Relaxed structures: Pd2Ge

Biaxial strain was applied to Pd2Ge in the (10-10) plane. Positive strain is tensile. The atoms and the rest of the lattice relaxed, so that the only stress is the imposed one.

Pd2Ge (P-62m), +1.5% biaxial strain in the (10-10) plane, relaxed in PBEsol (Quantum ESPRESSO):
{"group": "Amm2", "cell": {"a": 3.494, "b": 11.342, "c": 6.773}, "sites": [["Ge", "2b", 0.5, 0, 0.9977], ["Ge", "4d", 0, 0.1661, 0.4977], ["Pd", "2a", 0, 0, 0.7321], ["Pd", "2b", 0.5, 0, 0.3934], ["Pd", "4d", 0, 0.1331, 0.1337], ["Pd", "4e", 0.5, 0.1978, 0.8071]]}

Pd2Ge (P-62m), +3% biaxial strain in the (10-10) plane, relaxed in PBEsol (Quantum ESPRESSO):
{"group": "Amm2", "cell": {"a": 3.546, "b": 11.134, "c": 6.874}, "sites": [["Ge", "2b", 0.5, 0, 0.996], ["Ge", "4d", 0, 0.1652, 0.4948], ["Pd", "2a", 0, 0, 0.7324], ["Pd", "2b", 0.5, 0, 0.3938], ["Pd", "4d", 0, 0.1327, 0.1328], ["Pd", "4e", 0.5, 0.2, 0.8113]]}

Pd2Ge (P-62m), +4.5% biaxial strain in the (10-10) plane, relaxed in PBEsol (Quantum ESPRESSO):
{"group": "Amm2", "cell": {"a": 3.597, "b": 10.92, "c": 6.974}, "sites": [["Ge", "2b", 0.5, 0, 0.9947], ["Ge", "4d", 0, 0.1636, 0.4914], ["Pd", "2a", 0, 0, 0.7332], ["Pd", "2b", 0.5, 0, 0.3926], ["Pd", "4d", 0, 0.1328, 0.1317], ["Pd", "4e", 0.5, 0.2031, 0.8167]]}

Pd2Ge (P-62m), +4.5% biaxial strain in the (10-10) plane, other dimensions held, relaxed in PBEsol (Quantum ESPRESSO):
{"group": "Amm2", "cell": {"a": 3.597, "b": 11.559, "c": 6.974}, "sites": [["Ge", "2b", 0.5, 0, 0.9962], ["Ge", "4d", 0, 0.1659, 0.4952], ["Pd", "2a", 0, 0, 0.7288], ["Pd", "2b", 0.5, 0, 0.3901], ["Pd", "4d", 0, 0.1335, 0.1329], ["Pd", "4e", 0.5, 0.1986, 0.8143]]}
